CaMnSiCO6 (R3)

This crystal was derived from CaMnC2O6 (R-3) by replacing 50% of the C by Si in an ordered pattern.

HSE06: hybrid DFT (our DFT code), gave the structure
G0W0@r2SCAN: many-body GW (VASP), at the HSE06 geometry

Computing times, on virtual CPUs of a shared AMD EPYC server
Method | k-points | One run
HSE06 (our DFT code) | 3×3×3 | 54 s on 1 CPU
r2SCAN (our DFT code) | 7×7×7 | 1.9 min on 1 CPU
r2SCAN+rVV10 (our DFT code) | 7×7×7 | 60 s on 1 CPU
HLE17 (VASP) | 7×7×7 | not given
DD-RSH-CAM (our DFT code) | 4×4×4 | 80 s on 2 CPUs
G0W0@r2SCAN (VASP) | 4×4×4 | not given
evGW@r2SCAN (VASP) | 2×2×2 | not given
G0W0+BSE (VASP) | 6×6×6 | not given
PBEsol+DMFT (w2dynamics) | 8×8×8 | not given
One run is the wall time to compute the 10-atom cell from scratch, at fixed geometry with those k-points, plus any analysis of its bands, orbitals and charges, which differs between methods. One run of DD-RSH-CAM (our DFT code) leaves out the run for its permittivity. Semilocal runs correct the energies, forces and stresses of HSE06 (our DFT code) for a coarse k-mesh, and a single run's time leaves them out. The time of a method with +BSE in its name includes its semilocal bands and screening, but not the run whose gap it borrows. DMFT's k-points and times are for primitive cells, which can have fewer atoms, and one run covers its bands and all the iterations of its loop.

The G0W0@r2SCAN gap is rough, as its basis and k-mesh aren't fully converged. The formation energy's elemental references include diamond-cubic C and antiferromagnetic fcc Mn. The HSE06 k-mesh is coarse, which can put its gap about 0.05 eV off. Bulk CaMnSiCO6 was computed with parallel spins. At its relaxed geometry under PBEsol, the lower of two antiparallel starts ends within 15 meV per magnetic atom, so the true order is left open.

Method | Band gap (eV) | Formation energy (eV/atom) | Spin moment per atom (μB) | Volume per atom (Å³)
HSE06 | 4.28 | −2.256 | 0.50 | 12.19
G0W0@r2SCAN | 4.84 | n/a | n/a | n/a

evGW@r2SCAN tends to overestimate gaps. The self-consistent evGW@r2SCAN in the program VASP gives a band gap of 6.13 eV. PBEsol in our DFT code disagrees on the band gap, giving 1.61 eV. WC in the program GPAW disagrees on the band gap, giving 1.81 eV. Dynamical mean-field theory (PBEsol+DMFT in w2dynamics; U = 6.8 eV and J = 0.76 eV on Mn d; a static U of 8 eV on O p) describes the paramagnet at 600 K. Such results depend on U and J, and a gap is typically 0.6 eV off. The paramagnet is an insulator, whose states are 66% Mn d just below the gap and 0% just above. It has a gap of about 4.3 eV and unscreened d moments of up to 4.9 μB. Excitons were added by the Bethe-Salpeter equation (G0W0+BSE, in VASP), on r2SCAN bands moved rigidly to the gap of G0W0@r2SCAN. In tests, such excitons' binding energies lay 10 to 90% above those of published calculations. The ions are held still. In a polar crystal their screening weakens the real binding, at times severalfold if it is well under 1 eV. In a magnet the binding energy is rough, and excitons that flip a spin are left out. The equation's k-mesh and limited bands can put its refractive index 5% off, or 10% near the absorption edge. Too narrow a borrowed gap puts the excitons too low by as much, and an index too high. In G0W0+BSE, the lowest direct exciton's binding energy is 1.03 eV and the mean refractive index at 589 nm is 1.71. The binding energy counts from the smallest direct gap, and that exciton is dark or weak.

At 0 K, HSE06 finds no imaginary vibration at the zone centre. Its HSE06 energy of mixing from CaMnC2O6 and CaMnSi2O6 in the R-3 structure is +33 meV/atom.

The crystal is trigonal (R3). Its primitive cell in JSON:
{"lattice_angstrom": [[2.544, 1.4688, 5.4351], [-2.544, 1.4688, 5.4351], [0.0, -2.9376, 5.4351]], "species": ["Si", "C", "O", "O", "O", "O", "O", "O", "Ca", "Mn"], "fractional": [[0.7572, 0.7572, 0.7572], [0.2451, 0.2451, 0.2451], [0.0677, 0.4553, 0.7394], [0.9858, 0.4911, 0.2603], [0.4553, 0.7394, 0.0677], [0.4911, 0.2603, 0.9858], [0.7394, 0.0677, 0.4553], [0.2603, 0.9858, 0.4911], [0.9986, 0.9986, 0.9986], [0.4995, 0.4995, 0.4995]]}